Relaxed structures: VPt3

A uniaxial stress strained VPt3 along [110]. Positive strain is tensile. The atoms and the rest of the lattice relaxed, so that the only stress is the imposed one.

VPt3 (I4/mmm), -1% uniaxial strain along [110], spin-polarized, relaxed in PBEsol (GPAW):
{"group": "Fmmm", "cell": {"a": 5.38, "b": 5.435, "c": 7.867}, "sites": [["Pt", "4b", 0, 0, 0.5], ["Pt", "8f", 0.25, 0.25, 0.25], ["V", "4a", 0, 0, 0]]}

VPt3 (I4/mmm), -2% uniaxial strain along [110], spin-polarized, relaxed in PBEsol (GPAW):
{"group": "Fmmm", "cell": {"a": 5.325, "b": 5.436, "c": 7.91}, "sites": [["Pt", "4b", 0, 0, 0.5], ["Pt", "8f", 0.25, 0.25, 0.25], ["V", "4a", 0, 0, 0]]}

VPt3 (I4/mmm), -3% uniaxial strain along [110], spin-polarized, relaxed in PBEsol (GPAW):
{"group": "Fmmm", "cell": {"a": 5.271, "b": 5.437, "c": 7.953}, "sites": [["Pt", "4b", 0, 0, 0.5], ["Pt", "8f", 0.25, 0.25, 0.25], ["V", "4a", 0, 0, 0]]}

VPt3 (I4/mmm), -3% uniaxial strain along [110], other dimensions held, spin-polarized, relaxed in PBEsol (GPAW):
{"group": "Fmmm", "cell": {"a": 5.271, "b": 5.434, "c": 7.824}, "sites": [["Pt", "4b", 0, 0, 0.5], ["Pt", "8f", 0.25, 0.25, 0.25], ["V", "4a", 0, 0, 0]]}
